Relaxed structures: Pd2Au

Hydrostatic pressure was applied to Pd2Au. The atoms and the lattice relaxed at each pressure.

Pd2Au (Cmcm), at 2 GPa, relaxed in PBEsol (VASP):
{"group": "Cmcm", "cell": {"a": 3.92, "b": 11.825, "c": 3.927}, "sites": [["Au", "4c", 0, 0.0851, 0.75], ["Pd", "4c", 0, 0.2502, 0.25], ["Pd", "4c", 0, 0.4156, 0.75]]}

Pd2Au (Cmcm), at 4 GPa, relaxed in PBEsol (VASP):
{"group": "Cmcm", "cell": {"a": 3.907, "b": 11.785, "c": 3.915}, "sites": [["Au", "4c", 0, 0.0851, 0.75], ["Pd", "4c", 0, 0.2502, 0.25], ["Pd", "4c", 0, 0.4156, 0.75]]}

Pd2Au (Cmcm), at 8 GPa, relaxed in PBEsol (VASP):
{"group": "Cmcm", "cell": {"a": 3.885, "b": 11.712, "c": 3.893}, "sites": [["Au", "4c", 0, 0.0851, 0.75], ["Pd", "4c", 0, 0.2502, 0.25], ["Pd", "4c", 0, 0.4156, 0.75]]}
